Cubic Mg4GaNbO8 from first principles

Mg4GaNbO8 was modelled from Mg4AlNbO8 (F-43m; itself made from Mg2SnO4 by substitution) by replacing Al by Ga.

We optimised the atoms and lattice with plane-wave r2SCAN in VASP, keeping the symmetry. We then ran the hybrid HSE06 (VASP) on the result.

Computing times, on virtual CPUs of a shared AMD EPYC server
Method | k-points | One run
r2SCAN (VASP) | 5×5×5 | 2.1 min on 1 CPU
TASK (VASP) | 5×5×5 | 1.7 min on 1 CPU
TPSSh (VASP) | 3×3×3 | 7 min on 2 CPUs
HSE06 (VASP) | 3×3×3 | 11 min on 2 CPUs
HSE06+BSE (VASP) | 6×6×6 | 13 min on 16 CPUs
One run is the wall time to compute the 14-atom cell from scratch, at fixed geometry with those k-points, plus any analysis of its bands, orbitals and charges, which differs between methods. The time of a method with +BSE in its name includes its semilocal bands and screening, but not the run whose gap it borrows.

For the thermal conductivity, force constants were fitted to randomly displaced supercells, with k-meshes of their own, for the phonons' Boltzmann equation with three-phonon, four-phonon and isotope scattering. The crystal is perfect, ordered and at its 0 K volume, and conduction and scattering by electrons are left out. With r2SCAN or PBEsol, half of about 90 measured crystals came within a fifth and nine in ten within a factor of 2, not counting the softest and most anharmonic, for which no value is given. Heat that tunnels between modes is added, by Wigner's formula. Where no program gave Born charges under r2SCAN, PBEsol's were used, which in eleven tests changed a value by up to 4%. A learned potential lacks long-range dipole forces, and is typically 10 to 25% from DFT.

data_Mg4GaNbO8
_symmetry_space_group_name_H-M 'F-43m'
_symmetry_Int_Tables_number 216
_cell_length_a 8.413
_cell_length_b 8.413
_cell_length_c 8.413
_cell_angle_alpha 90
_cell_angle_beta 90
_cell_angle_gamma 90
loop_
_atom_site_label
_atom_site_fract_x
_atom_site_fract_y
_atom_site_fract_z
O1 0.1213 0.1213 0.8787
O2 0.1281 0.1281 0.3719
Mg1 0.1205 0.1205 0.1205
Ga1 0.25 0.25 0.75
Nb1 0 0 0.5

Band gap (eV): r2SCAN gives 3.95, HSE06 gives 5.12
Formation energy (eV/atom): r2SCAN gives −2.873
Volume per atom (Å³): r2SCAN gives 10.63
Mean lattice thermal conductivity at 300 K (W/(m K)): r2SCAN gives 16.3

In r2SCAN the gap is direct; the valence edge is mainly O p; the conduction edge is mainly Nb d. The machine-learned potential PET-MAD-S 1.6 disagrees on the mean lattice thermal conductivity at 300 K, giving 11.5 W/(m K). Excitons were added by the Bethe-Salpeter equation (HSE06+BSE, in VASP), on PBEsol bands moved rigidly to the gap of HSE06. In tests, such excitons' binding energies lay up to 35% above those of published calculations. The ions are held still. In a polar crystal their screening weakens the real binding, at times severalfold if it is well under 1 eV. The equation's k-mesh and limited bands can put its refractive index 5% off, or 10% near the absorption edge. HSE06's gap is often 1 to 3 eV too narrow in a wide-gap crystal, and about 1 eV in a thin film, which puts the excitons too low by as much, and an index up to 15% too high. In HSE06+BSE, the lowest direct exciton's binding energy is 0.94 eV and the mean refractive index at 589 nm is 1.95. The binding energy counts from the smallest direct gap, and that exciton is dark or weak.

At 0 K, r2SCAN finds no imaginary vibration at the zone centre.